Relaxed structures: IrPt2B2

Films of IrPt2B2 were cut with (001) or (100) faces. Each has the bulk's composition, and bare surfaces. Indices refer to the conventional cell of the ordered crystal (C2/m). The in-plane lattice was held at the bulk's, and all atoms relaxed.

IrPt2B2 (C2/m), relaxed in PBEsol (Quantum ESPRESSO):
{"group": "C2/m", "cell": {"a": 12.479, "b": 3.523, "c": 5.565, "beta": 103.5}, "sites": [["B", "4i", 0.118, 0.5, 0.9234], ["B", "4i", 0.2462, 0.5, 0.4223], ["Ir", "4i", 0.2242, 0, 0.1881], ["Pt", "4i", 0.0642, 0.5, 0.2518], ["Pt", "4i", 0.0977, 0, 0.6952]]}

The (001) surface of IrPt2B2 (C2/m), 10.8 Å film, relaxed in r2SCAN (VASP):
20
Lattice="3.5702 0 0 -1.7851 6.2539 0 0 0 23.013" pbc="T T F"
B 0 4.615 6.752
Ir 0 2.49 7.179
Pt 1.785 0.401 7.255
Pt 1.785 4.596 7.661
B 1.785 2.394 8.253
B 0 2.388 9.24
Pt 0 0.265 9.888
Pt 0 4.426 10.15
Ir 1.785 2.339 10.393
B 1.785 0.236 11.039
B 0 3.408 11.974
Ir 0 1.305 12.62
Pt 0 5.472 12.863
Pt 1.785 3.379 13.125
B 1.785 1.256 13.773
B 0 1.25 14.76
Pt 1.785 5.302 15.352
Ir 1.785 1.154 15.834
Pt 0 3.243 15.758
B 0 5.283 16.261

The (001) surface of IrPt2B2 (C2/m), 10.8 Å film, relaxed in PBEsol (Quantum ESPRESSO):
20
Lattice="3.523 0 0 -1.7615 6.2397 0 0 0 23.013" pbc="T T F"
B 0 4.593 6.779
Ir 0 2.469 7.216
Pt 1.761 0.357 7.477
Pt 1.761 4.544 7.725
B 1.761 2.389 8.306
B 0 2.419 9.268
Pt 0 0.303 9.873
Pt 0 4.459 10.145
Ir 1.761 2.371 10.45
B 1.761 0.261 11.079
B 0 3.374 11.934
Ir 0 1.265 12.563
Pt 0 5.417 12.868
Pt 1.761 3.333 13.14
B 1.761 1.217 13.745
B 0 1.247 14.707
Pt 1.761 5.332 15.288
Pt 0 3.279 15.536
Ir 1.761 1.167 15.797
B 0 5.283 16.234

The (100) surface of IrPt2B2 (C2/m), 12.1 Å film, relaxed in r2SCAN (VASP):
20
Lattice="3.5702 0 0 0 5.6121 0 0 0 23.5781" pbc="T T F"
Pt 1.785 4.437 6.588
Pt 0 2.027 6.907
B 1.785 0.882 7.003
Ir 0 5.26 8.464
B 1.785 4.03 8.65
B 0 3.137 8.779
Ir 1.785 1.943 9.042
B 0 0.687 10.373
Pt 1.785 5.141 10.607
Pt 0 2.68 10.998
Pt 0 0.256 12.58
Pt 1.785 3.407 12.972
B 0 2.249 13.205
Ir 1.785 0.992 14.536
B 0 5.411 14.799
B 1.785 4.518 14.928
Ir 0 3.288 15.114
B 1.785 2.054 16.575
Pt 0 0.909 16.671
Pt 1.785 4.111 16.99

The (100) surface of IrPt2B2 (C2/m), 12.1 Å film, relaxed in PBEsol (Quantum ESPRESSO):
20
Lattice="3.523 0 0 0 5.5648 0 0 0 23.5781" pbc="T T F"
Pt 1.761 4.221 6.639
Pt 0 1.966 6.923
B 1.761 0.731 7.102
Ir 0 5.208 8.451
B 0 3.067 8.747
B 1.761 3.913 8.705
Ir 1.761 1.826 9.094
B 0 0.687 10.374
Pt 1.761 5.03 10.601
Pt 0 2.684 11.014
Pt 0 0.227 12.564
Pt 1.761 3.446 12.977
B 0 2.224 13.204
Ir 1.761 1.085 14.484
B 0 5.409 14.831
B 1.761 4.563 14.873
Ir 0 3.268 15.128
B 1.761 2.18 16.476
Pt 0 0.945 16.655
Pt 1.761 4.255 16.939
